Tetragonal MnPdNiAl from first principles

The starting structure is that of NiAl (Pm-3m), with half of the Ni replaced by Pd and half of the Al replaced by Mn in one ordered arrangement.

How was it computed?
GPAW relaxed the cell in PBE, with GPAW's PBE PAW data sets, plane waves to 600 eV, Gaussian smearing of 0.1 eV. A copy was also relaxed with the machine-learned potential PET-OMat-S.

Computing times, on virtual CPUs of a shared server
Method | k-points | One run
PBE (GPAW) | 12×12×6 | 4.2 min on 4 CPUs
PET-OMat-S | n/a | under 1 s on 1 CPU
One run is the wall time to compute the 4-atom cell from scratch, at fixed geometry with those k-points, plus any analysis of its bands, orbitals and charges, which differs between methods.

The density of states is a broadened average over interpolated bands, and can be 20% or more from the value at the Fermi level itself. The formation energy's elemental references include antiferromagnetic fcc Mn. The Fermi velocity is from interpolated bands, which at times puts it 10 to 20% too low. Bulk MnPdNiAl was computed with parallel spins. At its relaxed geometry under PBE, one antiparallel start ends within 15 meV per magnetic atom, so the true order is left open.

Where are the atoms?
data_MnPdNiAl
_symmetry_space_group_name_H-M 'P4mm'
_symmetry_Int_Tables_number 99
_cell_length_a 2.965
_cell_length_b 2.965
_cell_length_c 6.168
_cell_angle_alpha 90
_cell_angle_beta 90
_cell_angle_gamma 90
loop_
_atom_site_label
_atom_site_fract_x
_atom_site_fract_y
_atom_site_fract_z
Al1 0.5 0.5 0.232
Mn1 0.5 0.5 0.7728
Ni1 0 0 0.0067
Pd1 0 0 0.4886

What does the calculation predict?
Property | PBE | PET-OMat-S
Formation energy (eV/atom) | −0.428 | −0.455
Spin moment per atom (μB) | 1.06 | n/a
Volume per atom (Å³) | 13.56 | 13.45
Bulk modulus (GPa) | n/a | 143
Density of states at E_F (states/eV per atom) | 0.54 | n/a
Shear modulus (GPa) | n/a | 46
Debye temperature from elasticity (K) | n/a | 347
Highest phonon at Γ (cm⁻¹) | 303 | 305
Mean Fermi velocity (10⁵ m/s) | 4.9 | n/a

It has no band gap in PBE, and the states at the Fermi level are mainly Ni d and Mn d.

What is known of its stability?
At 0 K, PBE finds no imaginary vibration at the zone centre.